Relaxed structures: Ag

In pure Ag, every Ag atom was replaced by La or Au. Each began in the structure of Ag, and the atoms and the lattice relaxed within its symmetry.

Ag (P63/mmc), relaxed in vdW-DF (SIESTA):
{"group": "P6_3/mmc", "cell": {"a": 2.97, "c": 9.832}, "sites": [["Ag", "2a", 0, 0, 0], ["Ag", "2c", "1/3", "2/3", 0.25]]}

La (P63/mmc), relaxed in vdW-DF (SIESTA):
{"group": "P6_3/mmc", "cell": {"a": 3.826, "c": 12.344}, "sites": [["La", "2a", 0, 0, 0], ["La", "2c", "1/3", "2/3", 0.25]]}

Au (P63/mmc), relaxed in PBEsol (Quantum ESPRESSO):
{"group": "P6_3/mmc", "cell": {"a": 2.865, "c": 9.547}, "sites": [["Au", "2a", 0, 0, 0], ["Au", "2c", "1/3", "2/3", 0.25]]}

Au (P63/mmc), relaxed in vdW-DF (SIESTA):
{"group": "P6_3/mmc", "cell": {"a": 2.965, "c": 9.885}, "sites": [["Au", "2a", 0, 0, 0], ["Au", "2c", "1/3", "2/3", 0.25]]}
